Relaxed structures: WSe2

Hydrostatic pressure was applied to WSe2. The atoms and the lattice relaxed at each pressure.

WSe2 (R3m), at 1 GPa, relaxed in PBE+D3(BJ) (GPAW):
{"group": "R3m", "cell": {"a": 3.272, "c": 18.875}, "sites": [["Se", "3a", 0, 0, 0.5768], ["Se", "3a", 0, 0, 0.7551], ["W", "3a", 0, 0, 0.9994]]}

WSe2 (R3m), at 2 GPa, relaxed in PBE+D3(BJ) (GPAW):
{"group": "R3m", "cell": {"a": 3.263, "c": 18.684}, "sites": [["Se", "3a", 0, 0, 0.5759], ["Se", "3a", 0, 0, 0.7561], ["W", "3a", 0, 0, 0.9994]]}

WSe2 (R3m), at 3 GPa, relaxed in PBE+D3(BJ) (GPAW):
{"group": "R3m", "cell": {"a": 3.254, "c": 18.528}, "sites": [["Se", "3a", 0, 0, 0.5751], ["Se", "3a", 0, 0, 0.7569], ["W", "3a", 0, 0, 0.9994]]}
